Relaxed structures: AlNbO4

In AlNbO4, every Al atom was replaced by Sc, Ga or Y. Each began in the structure of AlNbO4, and the atoms and the lattice relaxed within its symmetry.

ScNbO4 (P21/c), unstable to distortion according to a learned potential, relaxed in PBEsol (VASP):
{"group": "P2_1/c", "cell": {"a": 5.093, "b": 5.021, "c": 5.107, "beta": 95.18}, "sites": [["Nb", "2a", 0, 0, 0], ["O", "4e", 0.1491, 0.1693, 0.6885], ["O", "4e", 0.3309, 0.6577, 0.6384], ["Sc", "2d", 0.5, 0, 0.5]]}

GaNbO4 (P21/c), held on the lattice of AlNbO4, relaxed in PBEsol (VASP):
{"group": "P2_1/c", "cell": {"a": 4.811, "b": 4.863, "c": 4.817, "beta": 91.78}, "sites": [["Ga", "2d", 0.5, 0, 0.5], ["Nb", "2a", 0, 0, 0], ["O", "4e", 0.1607, 0.6566, 0.8517], ["O", "4e", 0.3352, 0.159, 0.8383]]}
